Crystal record: La2TeS (R3m)

This crystal was derived from Y2TeS (R3m) by replacing Y by La.

r2SCAN: meta-GGA DFT (our DFT code), gave the structure
HSE06: hybrid DFT (our DFT code), at the r2SCAN geometry
PBEsol: plane-wave DFT (our DFT code), relaxed for itself
PET-MAD-S 1.6: machine-learned potential, relaxed for itself

Computing times, on virtual CPUs of a shared Intel Xeon server
Method | k-points | One run
r2SCAN (our DFT code) | 10×10×10 | 2.3 min on 1 CPU
r2SCAN (VASP) | 10×10×10 | not given
PBEsol (our DFT code) | 10×10×10 | 96 s on 1 CPU
r2SCAN+SOC (our DFT code) | 10×10×10 | 3.9 min on 2 CPUs
TM (VASP) | 10×10×10 | not given
HISS (our DFT code) | 8×8×8 | 94 s on 6 CPUs
HSE06 (our DFT code) | 8×8×8 | 94 s on 6 CPUs
PET-MAD-S 1.6 | n/a | 1 s on 1 CPU
One run is the wall time to compute the 4-atom cell from scratch, at fixed geometry with those k-points, plus any analysis of its bands, orbitals and charges, which differs between methods.

The formation energy's elemental references include the S8 molecule. The Fermi velocity is from interpolated bands, which at times puts it 10 to 20% too low. HSE06 tends to make a metal's bands too wide and its moments too large, so a GGA is often nearer to measurement. The density of states is a broadened average over interpolated bands, and can be 20% or more from the value at the Fermi level itself. A review of the runs doubts the density of states, as the average over energy may be far from the value at the Fermi level itself, and can even change the other way.

The crystal is trigonal (R3m). Its primitive cell in extended XYZ format, in Å:
4
Lattice="2.1419 3.7099 0 -2.1419 3.7099 0 0 -2.4733 7.5278" pbc="T T T"
S 0 2.473 1.511
La 0 4.947 7.517
La 0 4.947 3.141
Te 0 2.473 5.34

Property | Method and value
Formation energy (eV/atom) | r2SCAN gives −2.118, PBEsol gives −1.901, PET-MAD-S 1.6 gives −2.106
Volume per atom (Å³) | r2SCAN gives 29.91, PBEsol gives 28.47, PET-MAD-S 1.6 gives 29.72
Bulk modulus (GPa) | PBEsol gives 72, PET-MAD-S 1.6 gives 66
Density of states at E_F (states/eV per atom) | r2SCAN gives 0.18, HSE06 gives 0.10, PBEsol gives 0.24
Shear modulus (GPa) | PBEsol gives 37, PET-MAD-S 1.6 gives 38
Debye temperature from elasticity (K) | PBEsol gives 260, PET-MAD-S 1.6 gives 266
Highest phonon at Γ (cm⁻¹) | PBEsol gives 273, PET-MAD-S 1.6 gives 240
Mean Fermi velocity (10⁵ m/s) | r2SCAN gives 2.8, PBEsol gives 3.1

It has no band gap in r2SCAN, and the states at the Fermi level are mainly La d. It has none in HISS or HSE06 either.

At 0 K, PBEsol finds no imaginary vibration in a supercell of 256 atoms.